Relaxed structures: La3TiAl2O9

In La3TiAl2O9, every Al atom was replaced by Sc or Bi. Each began in the structure of La3TiAl2O9, and the atoms and the lattice relaxed within its symmetry.

La3TiAl2O9 (Cmmm), spin-polarized, relaxed in WC (SIESTA):
{"group": "Cmmm", "cell": {"a": 5.414, "b": 16.254, "c": 3.844}, "sites": [["Al", "4i", 0, 0.1688, 0], ["La", "2d", 0, 0, 0.5], ["La", "4j", 0, 0.331, 0.5], ["O", "2c", 0, 0.5, 0.5], ["O", "4e", 0.25, 0.25, 0], ["O", "4j", 0, 0.1698, 0.5], ["O", "8p", 0.2424, 0.0863, 0], ["Ti", "2b", 0, 0.5, 0]]}

La3TiSc2O9 (Cmmm), spin-polarized, unstable to distortion according to a learned potential, relaxed in PBEsol (VASP):
{"group": "Cmmm", "cell": {"a": 5.701, "b": 17.104, "c": 3.943}, "sites": [["La", "2d", 0, 0, 0.5], ["La", "4j", 0, 0.3473, 0.5], ["O", "2c", 0, 0.5, 0.5], ["O", "4e", 0.25, 0.25, 0], ["O", "4j", 0, 0.1453, 0.5], ["O", "8p", 0.2366, 0.4186, 0], ["Sc", "4i", 0, 0.1672, 0], ["Ti", "2b", 0, 0.5, 0]]}

La3TiSc2O9 (Cmmm), spin-polarized, unstable to distortion according to a learned potential, relaxed in WC (SIESTA):
{"group": "Cmmm", "cell": {"a": 5.682, "b": 17.084, "c": 3.965}, "sites": [["La", "2d", 0, 0, 0.5], ["La", "4j", 0, 0.3433, 0.5], ["O", "2c", 0, 0.5, 0.5], ["O", "4e", 0.25, 0.25, 0], ["O", "4j", 0, 0.1493, 0.5], ["O", "8p", 0.2386, 0.4189, 0], ["Sc", "4i", 0, 0.1667, 0], ["Ti", "2b", 0, 0.5, 0]]}

La3TiBi2O9 (Cmmm), unstable to distortion according to a learned potential, relaxed in PBEsol (VASP):
{"group": "Cmmm", "cell": {"a": 6.444, "b": 17.486, "c": 3.967}, "sites": [["Bi", "4i", 0, 0.1649, 0], ["La", "2d", 0, 0, 0.5], ["La", "4j", 0, 0.3395, 0.5], ["O", "2c", 0, 0.5, 0.5], ["O", "4e", 0.25, 0.25, 0], ["O", "4j", 0, 0.2109, 0.5], ["O", "8p", 0.2055, 0.4191, 0], ["Ti", "2b", 0, 0.5, 0]]}

La3TiBi2O9 (Cmmm), unstable to distortion according to a learned potential, relaxed in WC (SIESTA):
{"group": "Cmmm", "cell": {"a": 6.303, "b": 17.942, "c": 4.046}, "sites": [["Bi", "4i", 0, 0.163, 0], ["La", "2d", 0, 0, 0.5], ["La", "4j", 0, 0.334, 0.5], ["O", "2c", 0, 0.5, 0.5], ["O", "4e", 0.25, 0.25, 0], ["O", "4j", 0, 0.2091, 0.5], ["O", "8p", 0.2138, 0.4225, 0], ["Ti", "2b", 0, 0.5, 0]]}

La3TiSc2O9 (Cmmm), held on the lattice of La3TiAl2O9, relaxed in r2SCAN (VASP):
{"group": "Cmmm", "cell": {"a": 5.409, "b": 16.271, "c": 3.863}, "sites": [["La", "2d", 0, 0, 0.5], ["La", "4j", 0, 0.333, 0.5], ["O", "2c", 0, 0.5, 0.5], ["O", "4e", 0.25, 0.25, 0], ["O", "4j", 0, 0.1625, 0.5], ["O", "8p", 0.2433, 0.4192, 0], ["Sc", "4i", 0, 0.165, 0], ["Ti", "2b", 0, 0.5, 0]]}

La3TiSc2O9 (Cmmm), held on the lattice of La3TiAl2O9, relaxed in PBEsol (VASP):
{"group": "Cmmm", "cell": {"a": 5.397, "b": 16.189, "c": 3.833}, "sites": [["La", "2d", 0, 0, 0.5], ["La", "4j", 0, 0.334, 0.5], ["O", "2c", 0, 0.5, 0.5], ["O", "4e", 0.25, 0.25, 0], ["O", "4j", 0, 0.1603, 0.5], ["O", "8p", 0.2428, 0.4191, 0], ["Sc", "4i", 0, 0.1652, 0], ["Ti", "2b", 0, 0.5, 0]]}

La3TiSc2O9 (Cmmm), held on the lattice of La3TiAl2O9, relaxed in WC (SIESTA):
{"group": "Cmmm", "cell": {"a": 5.414, "b": 16.253, "c": 3.845}, "sites": [["La", "2d", 0, 0, 0.5], ["La", "4j", 0, 0.333, 0.5], ["O", "2c", 0, 0.5, 0.5], ["O", "4e", 0.25, 0.25, 0], ["O", "4j", 0, 0.1625, 0.5], ["O", "8p", 0.2437, 0.4191, 0], ["Sc", "4i", 0, 0.1651, 0], ["Ti", "2b", 0, 0.5, 0]]}
